Relaxed structures: InAl5P2Sb4

One point defect at a time was put into InAl5P2Sb4: P-on-Al antisite (site 5 of 5); P vacancy (next to 3 Al and 1 In); O interstitial. The perfect cell has 36 atoms. Its lattice was held, and the atoms relaxed.

A neutral P-on-Al antisite (site 5 of 5) in InAl5P2Sb4 (P1), 36-atom cell, relaxed in r2SCAN:
36
Lattice="1.9736 4.2399 -8.2842 7.2864 2.1199 8.2571 9.26 -6.3598 -0.0271" pbc="T T T"
Al 7.995 -0.022 -6.695
Sb 12.157 -2.111 -5.877
Al 4.378 2.111 -5.587
P 8.931 -0.019 -4.463
Al 10.113 2.137 -4.076
Al 10.203 -2.138 -4.002
Sb 14.47 0.063 -3.177
Sb 5.17 2.096 -3.135
In 6.909 -0.013 -2.877
In 6.862 4.248 -2.945
P 11.194 -2.079 -1.779
P 11.107 2.156 -1.813
P 1.89 -0.084 -1.739
Al 12.411 0.053 -1.506
Al 3.102 2.092 -1.494
Sb 7.92 -4.232 -0.26
Sb 7.9 -0.01 -0.306
Sb 7.8 4.242 -0.339
Al 9.446 -2.11 -0.147
Al 0.141 -0.01 -0.079
Al 9.383 2.121 -0.121
Sb 13.663 0.016 0.893
Sb 4.375 2.124 0.895
Sb 4.445 -2.139 1.029
P 15.126 -2.121 1.391
Al 5.985 0.022 1.538
Sb 10.129 -2.105 2.397
Sb 10.17 2.104 2.394
Al 11.668 -4.196 2.661
Al 11.683 -0.028 2.679
P 6.931 0.025 3.774
P 16.399 -2.124 3.966
Al 8.215 2.122 4.276
Sb 12.512 -0.043 5.127
In 14.312 -2.118 5.393
Al 10.489 -0.03 6.844

A neutral P-on-Al antisite (site 5 of 5) in InAl5P2Sb4 (P1), 36-atom cell, relaxed in PBEsol:
36
Lattice="1.9673 4.2286 -8.261 7.2463 2.1143 8.2301 9.2135 -6.3429 -0.031" pbc="T T T"
Al 7.944 -0.019 -6.694
Sb 12.096 -2.101 -5.868
Al 4.36 2.107 -5.569
P 8.882 -0.013 -4.464
Al 10.057 2.131 -4.068
Al 10.141 -2.114 -4.02
Sb 14.395 0.055 -3.163
Sb 5.15 2.088 -3.118
In 6.881 -0.015 -2.868
In 6.828 4.234 -2.901
P 11.135 -2.084 -1.8
P 1.88 -0.07 -1.761
P 11.061 2.143 -1.823
Al 12.345 0.045 -1.495
Al 3.089 2.088 -1.478
Sb 7.885 -4.221 -0.281
Sb 7.859 -0.009 -0.302
Sb 7.782 4.23 -0.304
Al 9.404 -2.104 -0.157
Al 0.155 -0.009 -0.091
Al 9.352 2.112 -0.132
Sb 13.608 0.003 0.897
Sb 4.368 2.131 0.907
Sb 4.417 -2.128 1.013
P 15.12 -2.115 1.495
Al 5.94 0.023 1.538
Sb 10.07 -2.102 2.386
Sb 10.114 2.098 2.384
Al 11.615 -4.186 2.649
Al 11.625 -0.028 2.659
P 6.88 0.018 3.774
P 16.268 -2.116 3.855
Al 8.158 2.099 4.237
Sb 12.442 -0.037 5.108
In 14.22 -2.111 5.36
Al 10.42 -0.028 6.814

A neutral P vacancy (next to 3 Al and 1 In) in InAl5P2Sb4 (P1), 36-atom cell, relaxed in r2SCAN:
35
Lattice="1.9736 4.2399 -8.2842 7.2864 2.1199 8.2571 9.26 -6.3598 -0.0271" pbc="T T T"
Sb 6.327 2.095 -7.249
Al 7.997 0.027 -6.877
Sb 12.018 -2.098 -5.778
Al 4.283 2.117 -5.533
P 8.84 0.108 -4.555
Al 10.087 2.124 -4.046
Al 9.999 -1.926 -3.943
Sb 5.148 2.118 -3.085
In 6.844 -0.092 -2.905
In 6.811 4.336 -2.79
P 11.205 -2.035 -1.78
P 11.114 2.127 -1.781
P 1.903 -0.09 -1.735
Al 12.498 0.082 -1.487
Al 3.089 2.103 -1.431
Sb 7.924 -4.232 -0.651
Sb 7.857 -0.014 -0.303
Al 9.428 -2.121 -0.165
Sb 7.879 4.246 -0.182
Al 0.167 0.038 -0.064
Al 9.405 2.089 -0.074
Sb 13.605 0.076 1.021
Sb 4.28 2.047 1.046
Al 15.01 -2.137 1.388
Al 5.917 -0.033 1.562
Sb 10.091 -2.126 2.401
Sb 10.044 2.099 2.522
Al 11.613 -4.224 2.848
Al 11.627 -0.02 2.809
P 6.819 -0.105 3.834
Al 8.006 1.931 4.352
In 15.643 -2.097 4.513
Sb 12.694 -3.838 5.206
Sb 12.681 -0.384 5.179
Al 10.529 -0.065 6.806

A neutral P vacancy (next to 3 Al and 1 In) in InAl5P2Sb4 (P1), 36-atom cell, relaxed in PBEsol:
35
Lattice="1.9673 4.2286 -8.261 7.2463 2.1143 8.2301 9.2135 -6.3429 -0.031" pbc="T T T"
Sb 6.308 2.073 -7.234
Al 7.97 0.006 -6.852
Sb 11.948 -2.07 -5.769
Al 4.256 2.121 -5.546
P 8.797 0.099 -4.538
Al 10.025 2.121 -4.031
Al 9.957 -1.929 -3.915
Sb 5.114 2.127 -3.087
In 6.795 -0.098 -2.916
In 6.785 4.338 -2.76
P 11.169 -2.021 -1.785
P 11.063 2.127 -1.785
P 1.899 -0.099 -1.74
Al 12.444 0.092 -1.476
Al 3.053 2.09 -1.435
Sb 7.821 -4.219 -0.722
Sb 7.808 -0.011 -0.307
Al 9.371 -2.125 -0.201
Al 0.148 0.051 -0.088
Al 9.359 2.097 -0.085
Sb 7.806 4.243 -0.132
Sb 13.541 0.056 1.018
Sb 4.238 2.042 1.016
Al 14.928 -2.157 1.523
Al 5.869 -0.026 1.561
Sb 10.023 -2.131 2.387
Sb 9.995 2.082 2.521
Al 11.582 -0.037 2.805
Al 11.578 -4.208 2.854
P 6.776 -0.095 3.826
In 15.639 -2.082 4.335
Al 7.967 1.935 4.34
Sb 12.673 -3.756 5.223
Sb 12.653 -0.454 5.186
Al 10.478 -0.068 6.782

A neutral O interstitial in InAl5P2Sb4 (P1), 36-atom cell, relaxed in r2SCAN:
37
Lattice="1.9736 4.2399 -8.2842 7.2864 2.1199 8.2571 9.26 -6.3598 -0.0271" pbc="T T T"
Al 7.959 -0.008 -6.731
Sb 12.148 -2.125 -5.894
Al 4.402 2.126 -5.561
P 8.938 0.017 -4.499
Al 10.09 2.218 -4.156
Al 10.183 -2.111 -4.074
Sb 14.574 -0.097 -3.184
Sb 5.237 2.064 -3.121
In 6.949 -0.065 -2.874
In 6.998 4.157 -2.912
P 10.925 2.447 -1.858
P 11.201 -2.225 -1.815
P 1.887 0.055 -1.793
O 11.809 1.128 -1.688
Al 12.668 -0.328 -1.405
Al 3.203 2.089 -1.435
Sb 7.922 -4.193 -0.273
Sb 7.96 0.013 -0.309
Sb 7.833 4.343 -0.284
Al 9.49 -2.107 -0.133
Al 0.172 0.044 -0.113
Al 9.315 2.241 -0.103
Sb 4.424 -2.125 1.001
Sb 4.423 2.123 1.002
Sb 13.722 -0.042 1.068
Al 5.975 0.007 1.489
Al 15.233 -2.132 1.589
Sb 10.18 -2.13 2.415
Sb 10.172 2.138 2.386
Al 11.681 -4.255 2.698
Al 11.657 0.005 2.698
P 6.949 0.059 3.705
P 16.219 -2.106 3.791
Al 8.194 2.158 4.197
Sb 12.472 -0.041 5.148
In 14.217 -2.152 5.417
Al 10.437 0.132 6.827

A neutral O interstitial in InAl5P2Sb4 (P1), 36-atom cell, relaxed in PBEsol:
37
Lattice="1.9673 4.2286 -8.261 7.2463 2.1143 8.2301 9.2135 -6.3429 -0.031" pbc="T T T"
Al 7.919 -0.006 -6.708
Sb 12.079 -2.121 -5.879
Al 4.382 2.121 -5.547
P 8.89 0.02 -4.484
Al 10.122 -2.098 -4.064
Al 10.03 2.215 -4.146
Sb 14.516 -0.124 -3.186
Sb 5.214 2.037 -3.111
In 6.913 -0.091 -2.867
In 6.975 4.115 -2.912
P 10.871 2.453 -1.86
P 11.143 -2.212 -1.82
P 1.881 0.068 -1.791
O 11.801 1.155 -1.723
Al 12.615 -0.33 -1.407
Al 3.186 2.094 -1.433
Sb 7.878 -4.175 -0.274
Sb 7.918 0.014 -0.31
Sb 7.792 4.339 -0.291
Al 9.446 -2.098 -0.135
Al 0.174 0.051 -0.115
Al 9.27 2.236 -0.104
Sb 4.402 -2.117 0.992
Sb 4.401 2.123 0.99
Sb 13.653 -0.042 1.061
Al 5.942 0.01 1.483
Al 15.158 -2.127 1.585
Sb 10.119 -2.13 2.409
Sb 10.111 2.134 2.382
Al 11.621 -4.247 2.681
Al 11.59 0.003 2.686
P 6.916 0.068 3.69
P 16.135 -2.094 3.782
Al 8.145 2.159 4.188
Sb 12.402 -0.063 5.132
In 14.142 -2.167 5.396
Al 10.374 0.145 6.807
